Relaxed structures from a DFT study of SnO2 (P42/mnm) with F on 1.56% of the O sites (8.6×10²⁰ cm⁻³); periodic array of neutral dopants, at the undoped r2SCAN lattice

They can include metastable forms, forms that only their symmetry keeps from distorting, and reference structures, such as a clean host or a free molecule. Many lattices were held, and may come from another functional.

A doped cell (1 F, 63 O and 32 Sn atoms), relaxed in r2SCAN on the undoped crystal's lattice:
96
Lattice="9.5187 0 6.4018 0 9.5187 6.4018 -9.5187 0 6.4018" pbc="T T T"
O -0.896 0.939 1.575
Sn 0.009 0.009 3.197
Sn 4.754 -0.001 3.204
O 1.47 1.47 3.192
O -1.453 3.299 3.198
Sn -0.001 4.754 3.204
O -5.716 0.931 4.812
O -0.919 0.929 4.795
O 3.831 0.924 4.805
Sn -2.381 2.377 4.799
Sn 2.377 2.377 4.825
O 0.924 3.831 4.805
O -0.938 5.677 4.799
Sn 0.001 0.001 6.402
F -8.08 1.438 6.402
O 1.45 1.45 6.402
O 6.226 1.438 6.402
O -3.312 1.456 6.402
O -6.243 3.275 6.402
O -1.464 3.305 6.402
O 3.312 3.312 6.402
Sn -4.764 4.755 6.402
Sn -0.009 4.759 6.402
O -3.322 6.196 6.402
O 1.438 6.226 6.402
O -1.507 8.012 6.402
Sn -0.101 9.418 6.402
O -5.716 0.931 7.991
O -0.919 0.929 8.008
O 3.831 0.924 7.999
Sn -2.381 2.377 8.004
Sn 2.377 2.377 7.979
Sn 7.138 2.382 7.998
O -3.859 3.818 8.007
O 0.924 3.831 7.999
O 5.699 3.844 7.995
O -5.701 5.66 8.007
O -0.938 5.677 8.004
O 3.844 5.699 7.995
Sn -2.407 7.112 8.015
Sn 2.382 7.138 7.998
O 0.939 8.622 7.977
Sn -7.066 2.453 8.082
O 3.331 3.331 9.542
Sn 0.009 0.009 9.607
Sn 4.754 -0.001 9.599
O -3.307 1.451 9.608
O 1.47 1.47 9.611
O 6.212 1.451 9.597
O -1.453 3.299 9.606
Sn -4.741 4.777 9.618
Sn -0.001 4.754 9.599
Sn 4.777 4.777 9.588
O -8.068 6.212 9.608
O -3.302 6.217 9.621
O 1.451 6.212 9.597
O 6.217 6.217 9.584
O -1.45 8.069 9.587
O 3.299 8.066 9.6
O -6.187 3.331 9.663
Sn 2.453 2.453 11.124
O -0.896 0.939 11.228
Sn -2.381 2.382 11.207
O -3.82 3.844 11.211
O 0.931 3.803 11.214
O 5.66 3.818 11.198
O -5.674 5.699 11.211
O -0.914 5.686 11.199
O 3.818 5.66 11.198
Sn -7.136 7.138 11.207
Sn 2.377 7.138 11.201
Sn 7.112 7.112 11.19
Sn -2.364 7.155 11.205
O -3.833 8.605 11.199
O 0.929 8.599 11.197
O 5.677 8.581 11.201
O -1.445 3.303 12.804
Sn -4.748 4.771 12.804
Sn -0.004 4.765 12.804
O -3.29 6.229 12.804
O 1.456 6.206 12.804
O -6.215 8.074 12.804
O -1.445 8.074 12.804
O 3.305 8.054 12.804
Sn -4.753 9.515 12.804
Sn 4.759 9.51 12.804
O 0.931 3.803 14.393
O -0.914 5.686 14.408
Sn 2.377 7.138 14.406
Sn -2.364 7.155 14.402
O -3.833 8.605 14.408
O 0.929 8.599 14.41
O 5.677 8.581 14.406
O -1.45 8.069 16.02
O 3.299 8.066 16.008
O 0.939 8.622 17.63
